Crystal record: WPt2Si3 (Pmc21)

This crystal was modelled from MoPt2Si3 (Pmc21) by replacing Mo by W.

How was it computed?
r2SCAN: meta-GGA DFT (VASP), gave the structure
PBEsol: plane-wave DFT (VASP), relaxed for itself
PET-OMat-S: machine-learned potential, relaxed for itself

Computing times, on virtual CPUs of a shared Intel Xeon server
Method | k-points | One run
r2SCAN (VASP) | 9×4×6 | 4.5 min on 2 CPUs
PBEsol (VASP) | 9×4×6 | 2.5 min on 2 CPUs
LAK (VASP) | 9×4×6 | 5.3 min on 2 CPUs
PET-OMat-S | n/a | under 1 s on 1 CPU
One run is the wall time to compute the 12-atom cell from scratch, at fixed geometry with those k-points, plus any analysis of its bands, orbitals and charges, which differs between methods.

The density of states is a broadened average over interpolated bands, and can be 20% or more from the value at the Fermi level itself.

Where are the atoms?
The crystal is orthorhombic (Pmc21). Its primitive cell in POSCAR format:
WPt2Si3
1.0
-3.4991 0 0
0 9.1953 0
0 0 -5.5046
Si W Pt
6 2 4
Direct
0.5 0.4338 0.8268
0.5 0.7789 0.8172
0 0.1264 0.6553
0.5 0.5662 0.3268
0.5 0.2211 0.3172
0 0.8736 0.1553
0 0.605 0.9989
0 0.395 0.4989
0 0.2853 0.9997
0.5 0.0298 0.0009
0 0.7147 0.4997
0.5 0.9702 0.5009

What does the calculation predict?
Property | r2SCAN | PBEsol | PET-OMat-S
Formation energy (eV/atom) | −0.553 | −0.615 | −0.497
Volume per atom (Å³) | 14.76 | 14.59 | 15.06
Bulk modulus (GPa) | n/a | n/a | 190
Density of states within 0.4 eV of E_F (states/eV per atom) | 0.19 | 0.20 | n/a

It has no band gap in r2SCAN, and the states at the Fermi level are mainly W d and Pt d.

What is known of its stability?
At 0 K, PET-OMat-S finds no imaginary vibration in a supercell of 24 atoms.